Relaxed structures: Sn

Films of Sn with (0001) faces were cut to different thicknesses. Hydrogen caps every broken bond. The in-plane lattice was held at the bulk's, and all atoms relaxed.

The (0001) surface of Sn (P63/mmc), 7.6 Å film, hydrogen-capped, relaxed in PBEsol (GPAW):
6
Lattice="4.6001 0 0 -2.3001 3.9838 0 0 0 21.2359" pbc="T T F"
H 2.3 1.328 6.581
Sn 2.3 1.328 8.312
Sn 0 2.656 9.211
Sn 0 2.656 12.025
Sn 2.3 1.328 12.924
H 2.3 1.328 14.655

The (0001) surface of Sn (P63/mmc), 11.4 Å film, hydrogen-capped, relaxed in PBEsol (GPAW):
8
Lattice="4.6001 0 0 -2.3001 3.9838 0 0 0 25.0237" pbc="T T F"
H 2.3 1.328 6.588
Sn 2.3 1.328 8.32
Sn 0 2.656 9.217
Sn 0 2.656 12.039
Sn 2.3 1.328 12.985
Sn 2.3 1.328 15.806
Sn 0 2.656 16.703
H 0 2.656 18.436

The (0001) surface of Sn (P63/mmc), 15.2 Å film, hydrogen-capped, relaxed in PBEsol (GPAW):
10
Lattice="4.6001 0 0 -2.3001 3.9838 0 0 0 28.8115" pbc="T T F"
H 2.3 1.328 6.59
Sn 2.3 1.328 8.323
Sn 0 2.656 9.221
Sn 0 2.656 12.044
Sn 2.3 1.328 12.992
Sn 2.3 1.328 15.819
Sn 0 2.656 16.767
Sn 0 2.656 19.59
Sn 2.3 1.328 20.489
H 2.3 1.328 22.222

The (0001) surface of Sn (P63/mmc), 18.9 Å film, hydrogen-capped, relaxed in PBEsol (GPAW):
12
Lattice="4.6001 0 0 -2.3001 3.9838 0 0 0 32.5994" pbc="T T F"
H 2.3 1.328 6.589
Sn 2.3 1.328 8.323
Sn 0 2.656 9.222
Sn 0 2.656 12.046
Sn 2.3 1.328 12.995
Sn 2.3 1.328 15.825
Sn 0 2.656 16.774
Sn 0 2.656 19.605
Sn 2.3 1.328 20.553
Sn 2.3 1.328 23.377
Sn 0 2.656 24.277
H 0 2.656 26.01
